Lu2CuAl3 (Cm)

This crystal was built from Y2CuAl3 (Cm) by replacing Y by Lu.

Method
The DFT code relaxed the cell in r2SCAN, with the DFT code's soft PAW datasets, plane waves to 500 eV, Gaussian smearing of 0.1 eV. A copy was also relaxed with the hybrid HSE06.

Computing times, on virtual CPUs of a shared AMD EPYC server
Method | k-points | One run
r2SCAN | 10×10×7 | 1.9 min on 1 CPU
r2SCAN+SOC | 10×10×7 | 1.9 min on 4 CPUs
HSE12s | 8×8×6 | 94 s on 6 CPUs
HSE06 | 8×8×6 | 68 s on 6 CPUs
One run is the wall time to compute the 6-atom cell from scratch, at fixed geometry with those k-points, plus any analysis of its bands, orbitals and charges, which differs between methods.

The plasma energy is the unscreened one, from the bands' slopes on the Fermi surface, which was sampled on a fine grid of its own, and not on the k-mesh. It is not the plasmon's energy, which is shifted by transitions between bands. Among metals that have been measured, Drude fits to optical data mostly come within 10% of such values for simple and noble metals. They are up to about 40% lower for transition metals and their compounds, and lower still for strongly correlated ones. The mean over directions is a root mean square. The resistivity is only the part that phonons cause in a perfect, ordered crystal, by the Boltzmann equation with harmonic phonons and no thermal expansion. In tests, half of 74 compounds measured 1.1 to 2 times r2SCAN's value, or 1.2 to 2.1 times PBEsol's, in part from their defects. A quarter measured more, carbides often several times as much, and a few about a third less than was computed. The mean over directions is the inverse of the mean conductivity, and is near a polycrystal's value. HSE06 tends to make a metal's bands too wide and its moments too large, so a GGA is often nearer to measurement.

Structure
The crystal is monoclinic (Cm). Its primitive cell in POSCAR format:
Lu2CuAl3
1.0
5.069 -2.1934 0.0856
5.069 2.1934 0.0856
-4.6574 0 5.0517
Al Cu Lu
3 1 2
Direct
0.6265 0.6265 0.8224
0.313 0.313 0.0335
0.2883 0.2883 0.5871
0.6315 0.6315 0.4345
0.9965 0.9965 0.9965
0.9229 0.9229 0.4238

Properties
Property | r2SCAN | HSE06
Formation energy (eV/atom) | −0.479 | −0.478
Volume per atom (Å³) | 19.01 | 19.49
Resistivity from phonons at 300 K (mean over directions), in μΩ cm | 31.8 | n/a
Drude plasma energy (mean over directions), in eV | 3.99 | n/a

It has no band gap in r2SCAN. It has none in HSE12s or HSE06 either.

Stability
At 0 K, r2SCAN finds no imaginary vibration in a supercell of 192 atoms.